Relaxed structures: Ta2AsP

Films of Ta2AsP with (010) faces were cut to different thicknesses. Each has the bulk's composition, and bare surfaces. Indices refer to the conventional cell of the ordered crystal (Imm2). On the tetragonal axes of the simpler crystal in which P and As aren't told apart, (010) is of the type {100}. The in-plane lattice was held at the bulk's, and all atoms relaxed.

Ta2AsP (Imm2), relaxed in LDA:
{"group": "Imm2", "cell": {"a": 3.328, "b": 3.366, "c": 11.371}, "sites": [["As", "2b", 0, 0.5, 0.9164], ["P", "2a", 0, 0, 0.167], ["Ta", "2a", 0, 0, 0.7448], ["Ta", "2b", 0, 0.5, 0.5038]]}

The (010) surface of Ta2AsP (Imm2), 5.0 Å film, relaxed in LDA:
12
Lattice="11.3708 0 0 0 3.3275 0 0 0 16.3662" pbc="T T F"
As 1.004 0 6.527
Ta 5.752 0 6.509
P 3.954 1.664 6.525
Ta 8.361 1.664 6.595
Ta 2.979 0 8.183
P 9.34 0 8.183
As 6.524 1.664 8.183
Ta 11.286 1.664 8.183
As 1.004 0 9.839
P 3.954 1.664 9.841
Ta 8.361 1.664 9.771
Ta 5.752 0 9.857

The (010) surface of Ta2AsP (Imm2), 6.7 Å film, relaxed in LDA:
16
Lattice="11.3708 0 0 0 3.3275 0 0 0 18.0493" pbc="T T F"
As 1.041 0 6.248
P 4.063 1.664 6.503
Ta 5.845 0 6.726
Ta 8.264 1.664 6.758
Ta 11.243 1.664 7.908
Ta 2.936 0 7.986
P 9.349 0 8.217
As 6.563 1.664 8.518
As 0.878 0 9.531
P 3.663 1.664 9.833
Ta 5.557 0 10.141
Ta 8.622 1.664 10.064
Ta 2.579 0 11.291
Ta 0.159 1.664 11.323
P 9.748 0 11.546
As 6.727 1.664 11.801

The (010) surface of Ta2AsP (Imm2), 8.4 Å film, relaxed in LDA:
20
Lattice="11.3708 0 0 0 3.3275 0 0 0 19.7324" pbc="T T F"
As 0.982 0 6.379
Ta 5.82 0 6.575
P 4.009 1.664 6.555
Ta 8.332 1.664 6.615
Ta 2.885 0 8.087
P 9.441 0 8.118
Ta 11.349 1.664 8.13
As 6.601 1.664 8.316
As 0.938 0 9.866
Ta 5.498 0 9.866
P 3.66 1.664 9.866
Ta 8.642 1.664 9.866
As 6.601 1.664 11.416
Ta 2.885 0 11.645
P 9.441 0 11.614
Ta 11.349 1.664 11.602
Ta 8.332 1.664 13.118
Ta 5.82 0 13.158
P 4.009 1.664 13.177
As 0.982 0 13.354

The (010) surface of Ta2AsP (Imm2), 10.1 Å film, relaxed in LDA:
24
Lattice="11.3708 0 0 0 3.3275 0 0 0 21.4155" pbc="T T F"
As 1 0 6.328
P 4.041 1.664 6.51
Ta 5.842 0 6.635
Ta 8.35 1.664 6.701
Ta 2.916 0 8.01
Ta 11.313 1.664 8.03
P 9.409 0 8.199
As 6.577 1.664 8.379
As 0.939 0 9.729
P 3.729 1.664 9.795
Ta 5.583 0 10.008
Ta 8.571 1.664 9.955
Ta 11.268 1.664 11.407
Ta 2.886 0 11.461
P 9.415 0 11.62
As 6.624 1.664 11.686
As 0.892 0 13.037
P 3.723 1.664 13.217
Ta 5.628 0 13.385
Ta 8.602 1.664 13.405
Ta 2.665 0 14.715
Ta 0.157 1.664 14.78
P 9.726 0 14.905
As 6.685 1.664 15.088
